Relaxed structures: LiPN2

A uniaxial stress strained LiPN2 along [100]. Positive strain is tensile. The atoms and the rest of the lattice relaxed, so that the only stress is the imposed one.

LiPN2 (I-42d), relaxed in AM05 (VASP):
{"group": "I-42d", "cell": {"a": 4.541, "c": 7.253}, "sites": [["Li", "4b", 0, 0, 0.5], ["N", "8d", 0.1686, 0.25, 0.125], ["P", "4a", 0, 0, 0]]}

LiPN2 (I-42d), -1% uniaxial strain along [100], relaxed in PBEsol (Quantum ESPRESSO):
{"group": "I2_12_12_1", "cell": {"a": 4.482, "b": 4.518, "c": 7.306}, "sites": [["Li", "4c", 0, 0.25, 0.1243], ["N", "4a", 0.1716, 0.5, 0.75], ["N", "4b", 0.25, 0.0787, 0.5], ["P", "4c", 0, 0.25, 0.6253]]}

LiPN2 (I-42d), -1% uniaxial strain along [100], relaxed in AM05 (VASP):
{"group": "I2_12_12_1", "cell": {"a": 4.495, "b": 4.531, "c": 7.303}, "sites": [["Li", "4c", 0, 0.25, 0.1243], ["N", "4a", 0.17, 0.5, 0.75], ["N", "4b", 0.25, 0.0803, 0.5], ["P", "4c", 0, 0.25, 0.6253]]}

LiPN2 (I-42d), -1% uniaxial strain along [100], relaxed in r2SCAN (VASP):
{"group": "I2_12_12_1", "cell": {"a": 4.483, "b": 4.519, "c": 7.279}, "sites": [["Li", "4c", 0, 0.25, 0.1243], ["N", "4a", 0.1685, 0.5, 0.75], ["N", "4b", 0.25, 0.0818, 0.5], ["P", "4c", 0, 0.25, 0.6253]]}

LiPN2 (I-42d), +1% uniaxial strain along [100], relaxed in PBEsol (Quantum ESPRESSO):
{"group": "I2_12_12_1", "cell": {"a": 4.537, "b": 4.572, "c": 7.206}, "sites": [["Li", "4c", 0, 0.25, 0.1243], ["N", "4a", 0.1692, 0, 0.75], ["N", "4b", 0.25, 0.4189, 0.5], ["P", "4c", 0, 0.25, 0.6253]]}

LiPN2 (I-42d), +1% uniaxial strain along [100], relaxed in AM05 (VASP):
{"group": "I2_12_12_1", "cell": {"a": 4.551, "b": 4.586, "c": 7.204}, "sites": [["Li", "4c", 0, 0.25, 0.1243], ["N", "4a", 0.1676, 0, 0.75], ["N", "4b", 0.25, 0.4173, 0.5], ["P", "4c", 0, 0.25, 0.6253]]}

LiPN2 (I-42d), +1% uniaxial strain along [100], relaxed in r2SCAN (VASP):
{"group": "I2_12_12_1", "cell": {"a": 4.539, "b": 4.574, "c": 7.182}, "sites": [["Li", "4c", 0, 0.25, 0.1243], ["N", "4a", 0.1661, 0, 0.75], ["N", "4b", 0.25, 0.4158, 0.5], ["P", "4c", 0, 0.25, 0.6253]]}

LiPN2 (I-42d), +2% uniaxial strain along [100], relaxed in PBEsol (Quantum ESPRESSO):
{"group": "I2_12_12_1", "cell": {"a": 4.548, "b": 4.618, "c": 7.156}, "sites": [["Li", "4c", 0, 0.25, 0.1236], ["N", "4a", 0.1682, 0, 0.75], ["N", "4b", 0.25, 0.4175, 0.5], ["P", "4c", 0, 0.25, 0.6256]]}

LiPN2 (I-42d), +2% uniaxial strain along [100], relaxed in AM05 (VASP):
{"group": "I2_12_12_1", "cell": {"a": 4.562, "b": 4.631, "c": 7.154}, "sites": [["Li", "4c", 0, 0.25, 0.1237], ["N", "4a", 0.1665, 0, 0.75], ["N", "4b", 0.25, 0.4159, 0.5], ["P", "4c", 0, 0.25, 0.6256]]}

LiPN2 (I-42d), +2% uniaxial strain along [100], relaxed in r2SCAN (VASP):
{"group": "I2_12_12_1", "cell": {"a": 4.55, "b": 4.619, "c": 7.133}, "sites": [["Li", "4c", 0, 0.25, 0.1236], ["N", "4a", 0.165, 0, 0.75], ["N", "4b", 0.25, 0.4143, 0.5], ["P", "4c", 0, 0.25, 0.6256]]}

LiPN2 (I-42d), +2% uniaxial strain along [100], other dimensions held, relaxed in PBEsol (Quantum ESPRESSO):
{"group": "I2_12_12_1", "cell": {"a": 4.527, "b": 4.618, "c": 7.256}, "sites": [["Li", "4c", 0, 0.25, 0.1233], ["N", "4a", 0.1674, 0, 0.75], ["N", "4b", 0.25, 0.4166, 0.5], ["P", "4c", 0, 0.25, 0.6258]]}

LiPN2 (I-42d), +2% uniaxial strain along [100], other dimensions held, relaxed in AM05 (VASP):
{"group": "I2_12_12_1", "cell": {"a": 4.54, "b": 4.631, "c": 7.254}, "sites": [["Li", "4c", 0, 0.25, 0.1233], ["N", "4a", 0.1657, 0, 0.75], ["N", "4b", 0.25, 0.4149, 0.5], ["P", "4c", 0, 0.25, 0.6258]]}

LiPN2 (I-42d), +2% uniaxial strain along [100], other dimensions held, relaxed in r2SCAN (VASP):
{"group": "I2_12_12_1", "cell": {"a": 4.529, "b": 4.619, "c": 7.23}, "sites": [["Li", "4c", 0, 0.25, 0.1233], ["N", "4a", 0.1643, 0, 0.75], ["N", "4b", 0.25, 0.4135, 0.5], ["P", "4c", 0, 0.25, 0.6257]]}
